Hexagonal Y4Ni16B3C from first principles

The starting structure is that of Y4Co16B3C (P-6m2), with Co replaced by Ni.

Method
VASP relaxed the atoms and the lattice in PBE, with PBE PAW potentials (B, C, Ni_pv, Y_sv), a 520 eV cutoff, Gaussian smearing of 0.1 eV and 6×6×2 k-points along the computed cell's own vectors. The spins are collinear and spin–orbit coupling is left out, so no moment has an orbital part. An atom's moment is the part within a sphere round it, so the atoms' moments needn't add up to the cell's.

Computing times, on virtual CPUs of a shared Intel Xeon server
Method | k-points | Work | Runs | Total CPU time
PBE (VASP) | 6×6×2 | 1 cell of 24 atoms, relaxed | 2 | 2.2 h
A total includes any relaxation, mostly from another method's geometry, and further runs for band edges, spin states, other properties or references, whose cells and meshes can differ.

The PBE formation energy is against the pure elements, each relaxed by the same method, and has no fitted corrections. In a test on known compounds, such values lay typically 0.05 eV per atom from measured enthalpies, and over 0.18 in one case of ten. It doesn't show whether the crystal is stable against other compounds.

Results
Net spin moment of the 24-atom cell: PBE gives 0.00 μB
Formation energy: PBE gives −0.433 eV/atom
Volume: PBE gives 12.33 Å³ per atom

In PBE the state given has no atom with a moment of 0.1 μB or more, and no gap or one of under 0.1 eV. Its spins started with sizes of 1.5 μB on Ni. The crystal was relaxed from a start with parallel spins. No antiparallel start was tried, and one might keep its moments. The relaxation kept the symmetry of the atoms and their starting spins. Any distortions of under 0.02 Å were then averaged out.

Structure
The crystal is hexagonal, P-6m2 (No. 187), with a = 4.979 Å, c = 13.788 Å. These and the sites are of the conventional cell, and the computed one has 24 atoms.

Element | Site | Position | Spin moment in PBE (μB)
B | 1e | 2/3, 1/3, 0 | 0.00
B | 1b | 0, 0, 1/2 | 0.00
B | 1a | 0, 0, 0 | 0.00
C | 1f | 2/3, 1/3, 1/2 | 0.00
Ni | 6n | 0.3364, 0.1682, 0.3995 | 0.00
Ni | 6n | 0.3332, 0.1666, 0.1047 | 0.00
Ni | 2i | 2/3, 1/3, 0.2511 | 0.00
Ni | 2g | 0, 0, 0.2526 | 0.00
Y | 2h | 1/3, 2/3, 0.2505 | 0.00
Y | 1d | 1/3, 2/3, 1/2 | 0.00
Y | 1c | 1/3, 2/3, 0 | 0.00